Relaxed structures: Mg3Cu8In

In Mg3Cu8In, one Mg atom in 9 (next to 12 Cu, 1 In and 3 Mg) was replaced by Ca or Sn. All runs used one cell of 36 atoms, in which the atoms and the lattice relaxed.

Mg3Cu8In (P3m1), relaxed in r2SCAN (VASP):
{"group": "P3m1", "cell": {"a": 4.94, "c": 7.999}, "sites": [["Cu", "1b", "1/3", "2/3", 0.4373], ["Cu", "1b", "1/3", "2/3", 0.9405], ["Cu", "3d", 0.1644, 0.3287, 0.6872], ["Cu", "3d", 0.5025, 0.0051, 0.1909], ["In", "1c", "2/3", "1/3", 0.8771], ["Mg", "1a", 0, 0, 0.001], ["Mg", "1a", 0, 0, 0.3787], ["Mg", "1c", "2/3", "1/3", 0.5027]]}

Mg3Cu8In (P3m1), relaxed in PBEsol (VASP):
{"group": "P3m1", "cell": {"a": 4.929, "c": 7.978}, "sites": [["Cu", "1b", "1/3", "2/3", 0.0597], ["Cu", "1b", "1/3", "2/3", 0.5625], ["Cu", "3d", 0.1644, 0.3289, 0.3123], ["Cu", "3d", 0.5024, 0.0048, 0.8095], ["In", "1c", "2/3", "1/3", 0.1228], ["Mg", "1a", 0, 0, 0.6214], ["Mg", "1a", 0, 0, 0.9991], ["Mg", "1c", "2/3", "1/3", 0.4975]]}

Ca substituting for Mg (next to 12 Cu, 1 In and 3 Mg) in Mg3Cu8In (P3m1), 1 in 9, relaxed in r2SCAN (VASP):
{"group": "P31m", "cell": {"a": 8.602, "c": 8.072}, "sites": [["Ca", "1a", 0, 0, 0.5067], ["Cu", "3c", 0, 0.4974, 0.686], ["Cu", "3c", 0, 0.6626, 0.4372], ["Cu", "3c", 0, 0.6634, 0.9389], ["Cu", "3c", 0, 0.8341, 0.1861], ["Cu", "6d", 0.1677, 0.3397, 0.6906], ["Cu", "6d", 0.1699, 0.6688, 0.1904], ["In", "1a", 0, 0, 0.8856], ["In", "2b", "1/3", "2/3", 0.8805], ["Mg", "2b", "1/3", "2/3", 0.5038], ["Mg", "3c", 0, 0.3342, 0.0001], ["Mg", "3c", 0, 0.3414, 0.3744]]}

Ca substituting for Mg (next to 12 Cu, 1 In and 3 Mg) in Mg3Cu8In (P3m1), 1 in 9, relaxed in PBEsol (VASP):
{"group": "P31m", "cell": {"a": 8.566, "c": 8.038}, "sites": [["Ca", "1a", 0, 0, 0.5069], ["Cu", "3c", 0, 0.4976, 0.6864], ["Cu", "3c", 0, 0.663, 0.4374], ["Cu", "3c", 0, 0.6638, 0.9387], ["Cu", "3c", 0, 0.8342, 0.1863], ["Cu", "6d", 0.1674, 0.3391, 0.6906], ["Cu", "6d", 0.1696, 0.6684, 0.19], ["In", "1a", 0, 0, 0.8849], ["In", "2b", "1/3", "2/3", 0.8803], ["Mg", "2b", "1/3", "2/3", 0.5035], ["Mg", "3c", 0, 0.3342, 0.0002], ["Mg", "3c", 0, 0.3401, 0.3749]]}

Sn substituting for Mg (next to 12 Cu, 1 In and 3 Mg) in Mg3Cu8In (P3m1), 1 in 9, relaxed in r2SCAN (VASP):
{"group": "P31m", "cell": {"a": 8.608, "c": 7.97}, "sites": [["Cu", "3c", 0, 0.4973, 0.6883], ["Cu", "3c", 0, 0.6633, 0.4379], ["Cu", "3c", 0, 0.6677, 0.94], ["Cu", "3c", 0, 0.8341, 0.1903], ["Cu", "6d", 0.1644, 0.3338, 0.688], ["Cu", "6d", 0.1696, 0.667, 0.19], ["In", "1a", 0, 0, 0.885], ["In", "2b", "1/3", "2/3", 0.8765], ["Mg", "2b", "1/3", "2/3", 0.5033], ["Mg", "3c", 0, 0.334, 0.9995], ["Mg", "3c", 0, 0.3374, 0.3793], ["Sn", "1a", 0, 0, 0.4964]]}

Sn substituting for Mg (next to 12 Cu, 1 In and 3 Mg) in Mg3Cu8In (P3m1), 1 in 9, relaxed in PBEsol (VASP):
{"group": "P31m", "cell": {"a": 8.575, "c": 7.952}, "sites": [["Cu", "3c", 0, 0.4974, 0.6885], ["Cu", "3c", 0, 0.6637, 0.4381], ["Cu", "3c", 0, 0.6675, 0.9397], ["Cu", "3c", 0, 0.8342, 0.1901], ["Cu", "6d", 0.1644, 0.3338, 0.6882], ["Cu", "6d", 0.1694, 0.667, 0.1898], ["In", "1a", 0, 0, 0.8851], ["In", "2b", "1/3", "2/3", 0.8767], ["Mg", "2b", "1/3", "2/3", 0.5031], ["Mg", "3c", 0, 0.3341, 0.9996], ["Mg", "3c", 0, 0.3373, 0.3791], ["Sn", "1a", 0, 0, 0.4967]]}
